KCaSbBr2Cl4 (C2)

This crystal was modelled from KMgSbCl6 (P312) by replacing 33.3% of the Cl by Br in an ordered pattern, then replacing Mg by Ca.

Structure relaxed by HSE06 in our DFT code. Relaxed separately: r2SCAN (our DFT code) and the machine-learned potential PET-OMat-S.

Computing times, on virtual CPUs of a shared AMD EPYC server
Method | k-points | One run
HSE06 (our DFT code) | 4×4×4 | 2 min on 2 CPUs
r2SCAN (our DFT code) | 4×4×4 | 79 s on 1 CPU
r2SCAN+rVV10 (our DFT code) | 4×4×4 | 71 s on 1 CPU
SCAN+rVV10 (VASP) | 4×4×4 | not given
M05 (VASP) | 3×3×2 | not given
PET-OMat-S | n/a | under 1 s on 1 CPU
One run is the wall time to compute the 9-atom cell from scratch, at fixed geometry with those k-points, plus any analysis of its bands, orbitals and charges, which differs between methods.

Spin-orbit coupling is left out of the properties listed below, though the crystal holds Sb. The formation energy's elemental references include the Br2 molecule.

data_KCaSbBr2Cl4
_symmetry_space_group_name_H-M 'C2'
_symmetry_Int_Tables_number 5
_cell_length_a 7.203
_cell_length_b 12.342
_cell_length_c 6.993
_cell_angle_alpha 90
_cell_angle_beta 92.86
_cell_angle_gamma 90
loop_
_atom_site_label
_atom_site_fract_x
_atom_site_fract_y
_atom_site_fract_z
Ca1 0 0.3316 0.5
Cl1 0.3607 0.001 0.2837
Cl2 0.1987 0.1774 0.7056
Br1 0.3153 0.3135 0.2574
K1 0 0.0213 0
Sb1 0 0.6634 0.5

K has 2 Br at 3.44 and 4 Cl at 3.20 to 3.21 Å; Ca has 2 Br at 2.91 and 4 Cl at 2.74 Å; Sb has 2 Br at 2.80 and 4 Cl at 2.67 to 2.68 Å.

At 0 K, PBEsol in our DFT code finds no imaginary vibration at the zone centre.

Band gap (eV): HSE06 gives 4.17, r2SCAN gives 3.60
Formation energy (eV/atom): HSE06 gives −1.666, r2SCAN gives −1.795, PET-OMat-S gives −1.731
Volume per atom (Å³): HSE06 gives 34.50, r2SCAN gives 33.46, PET-OMat-S gives 35.07
Bulk modulus (GPa): PET-OMat-S gives 12
Harmonic-mean electron mass (m_e): HSE06 gives 1.109, r2SCAN gives 1.110
Shear modulus (GPa): PET-OMat-S gives 5

In HSE06 the gap is nearly direct.